Relaxed structures: Rh4Pd

Films of Rh4Pd with (001) faces were cut to different thicknesses. Each has the bulk's composition, and bare surfaces. Indices refer to the conventional cell of the ordered crystal (Immm). On the cubic axes of the simpler crystal in which Rh and Pd aren't told apart, (001) is of the type {110}. The in-plane lattice was held at the bulk's, and all atoms relaxed.

Rh4Pd (Immm), relaxed in r2SCAN+D3(BJ):
{"group": "Immm", "cell": {"a": 2.691, "b": 3.796, "c": 13.477}, "sites": [["Pd", "2a", 0, 0, 0], ["Rh", "4i", 0, 0, 0.2012], ["Rh", "4i", 0, 0, 0.3979]]}

The (001) surface of Rh4Pd (Immm), 6.7 Å film, relaxed in r2SCAN:
5
Lattice="3.8106 0 0 0 2.7026 0 0 0 18.4164" pbc="T T F"
Rh 1.905 1.351 6.619
Rh 0 0 7.679
Pd 1.905 1.351 9.208
Rh 0 0 10.737
Rh 1.905 1.351 11.797

The (001) surface of Rh4Pd (Immm), 6.7 Å film, relaxed in PBEsol:
5
Lattice="3.7913 0 0 0 2.6871 0 0 0 18.4164" pbc="T T F"
Rh 1.896 1.344 6.632
Rh 0 0 7.72
Pd 1.896 1.344 9.208
Rh 0 0 10.697
Rh 1.896 1.344 11.785

The (001) surface of Rh4Pd (Immm), 6.7 Å film, relaxed in r2SCAN+D3(BJ):
5
Lattice="3.7957 0 0 0 2.6914 0 0 0 18.4164" pbc="T T F"
Rh 1.898 1.346 6.614
Rh 0 0 7.687
Pd 1.898 1.346 9.208
Rh 0 0 10.729
Rh 1.898 1.346 11.803

The (001) surface of Rh4Pd (Immm), 13.5 Å film, relaxed in r2SCAN:
10
Lattice="3.8106 0 0 0 2.7026 0 0 0 25.1426" pbc="T T F"
Rh 1.905 1.351 6.605
Rh 0 0 7.706
Pd 1.905 1.351 9.222
Rh 0 0 10.599
Rh 1.905 1.351 11.901
Rh 0 0 13.241
Rh 1.905 1.351 14.543
Pd 0 0 15.921
Rh 1.905 1.351 17.437
Rh 0 0 18.538

The (001) surface of Rh4Pd (Immm), 13.5 Å film, relaxed in PBEsol:
10
Lattice="3.7913 0 0 0 2.6871 0 0 0 25.1426" pbc="T T F"
Rh 1.896 1.344 6.642
Rh 0 0 7.755
Pd 1.896 1.344 9.243
Rh 0 0 10.605
Rh 1.896 1.344 11.906
Rh 0 0 13.236
Rh 1.896 1.344 14.537
Pd 0 0 15.9
Rh 1.896 1.344 17.388
Rh 0 0 18.5

The (001) surface of Rh4Pd (Immm), 13.5 Å film, relaxed in r2SCAN+D3(BJ):
10
Lattice="3.7957 0 0 0 2.6914 0 0 0 25.1426" pbc="T T F"
Rh 1.898 1.346 6.613
Rh 0 0 7.727
Pd 1.898 1.346 9.231
Rh 0 0 10.604
Rh 1.898 1.346 11.905
Rh 0 0 13.238
Rh 1.898 1.346 14.539
Pd 0 0 15.911
Rh 1.898 1.346 17.416
Rh 0 0 18.53

The (001) surface of Rh4Pd (Immm), 20.2 Å film, relaxed in r2SCAN:
15
Lattice="3.8106 0 0 0 2.7026 0 0 0 31.8688" pbc="T T F"
Rh 1.905 1.351 6.579
Rh 0 0 7.685
Pd 1.905 1.351 9.196
Rh 0 0 10.575
Rh 1.905 1.351 11.888
Rh 0 0 13.211
Rh 1.905 1.351 14.552
Pd 0 0 15.934
Rh 1.905 1.351 17.317
Rh 0 0 18.658
Rh 1.905 1.351 19.981
Rh 0 0 21.293
Pd 1.905 1.351 22.673
Rh 0 0 24.184
Rh 1.905 1.351 25.29

The (001) surface of Rh4Pd (Immm), 20.2 Å film, relaxed in PBEsol:
15
Lattice="3.7913 0 0 0 2.6871 0 0 0 31.8688" pbc="T T F"
Rh 1.896 1.344 6.637
Rh 0 0 7.754
Pd 1.896 1.344 9.238
Rh 0 0 10.602
Rh 1.896 1.344 11.911
Rh 0 0 13.23
Rh 1.896 1.344 14.56
Pd 0 0 15.934
Rh 1.896 1.344 17.309
Rh 0 0 18.639
Rh 1.896 1.344 19.958
Rh 0 0 21.267
Pd 1.896 1.344 22.631
Rh 0 0 24.115
Rh 1.896 1.344 25.232

The (001) surface of Rh4Pd (Immm), 20.2 Å film, relaxed in r2SCAN+D3(BJ):
15
Lattice="3.7957 0 0 0 2.6914 0 0 0 31.8688" pbc="T T F"
Rh 1.898 1.346 6.601
Rh 0 0 7.72
Pd 1.898 1.346 9.22
Rh 0 0 10.595
Rh 1.898 1.346 11.904
Rh 0 0 13.223
Rh 1.898 1.346 14.559
Pd 0 0 15.934
Rh 1.898 1.346 17.31
Rh 0 0 18.646
Rh 1.898 1.346 19.965
Rh 0 0 21.274
Pd 1.898 1.346 22.649
Rh 0 0 24.149
Rh 1.898 1.346 25.267
